Ti4CoIrAl4 (P-1)

This crystal was modelled from Ti2CoAl2 (C2/m; itself made from Al by substitution) by replacing 50% of the Co by Ir in an ordered pattern.

Our DFT code relaxed the cell in r2SCAN, with our DFT code's soft PAW datasets, plane waves to 500 eV, Gaussian smearing of 0.1 eV. A copy was also relaxed with the hybrid HSE06 (our DFT code) and PBEsol (our DFT code).

Computing times, on virtual CPUs of a shared AMD EPYC server
Method | k-points | One run
r2SCAN (our DFT code) | 7×6×6 | 2.5 min on 4 CPUs
PBEsol (our DFT code) | 7×6×6 | 98 s on 2 CPUs
v2-sregTM (VASP) | 7×6×6 | not given
r2SCAN (our DFT code, second run) | 7×6×6 | 89 s on 2 CPUs
HSE06 (our DFT code) | 7×6×6 | 4.2 min on 12 CPUs
One run is the wall time to compute the 10-atom cell from scratch, at fixed geometry with those k-points, plus any analysis of its bands, orbitals and charges, which differs between methods.

r2SCAN tends to overstate a metal's moments. HSE06 tends to make a metal's bands too wide and its moments too large, so a GGA is often nearer to measurement. The spins were started parallel, and another order may lie lower.

The crystal is triclinic (P-1). Its primitive cell in extended XYZ format, in Å:
10
Lattice="0.3922 1.4986 4.7621 -5.2244 -1.4954 0.7911 0.0002 -5.9839 -0.0034" pbc="T T T"
Al -3.243 -4.536 4.607
Al -3.213 -1.447 4.632
Al -1.619 -4.534 0.918
Al -1.589 -1.445 0.942
Ti -4.577 -4.499 2.088
Ti -4.529 -1.47 2.094
Ti -0.303 -4.511 3.456
Ti -0.255 -1.482 3.462
Ir -2.416 -2.99 2.775
Co -2.416 0.002 2.777

At 0 K, r2SCAN finds no imaginary vibration at the zone centre, though the machine-learned potential SevenNet-l3i5 finds it unstable, with imaginary vibration in a supercell of 80 atoms (down to 55i cm⁻¹). Its r2SCAN energy of mixing from Ti2CoAl2 and Ti2IrAl2 in the C2/m structure is −26 meV/atom.

Formation energy (eV/atom): r2SCAN gives −0.497, HSE06 gives −0.543, PBEsol gives −0.450
Spin moment per atom (μB): r2SCAN gives 0.25, HSE06 gives 0.27, PBEsol gives 0.06
Volume per atom (Å³): r2SCAN gives 15.07, HSE06 gives 15.11, PBEsol gives 14.74
Bulk modulus (GPa): PBEsol gives 138

It has no band gap in r2SCAN. It has none in HSE06 either.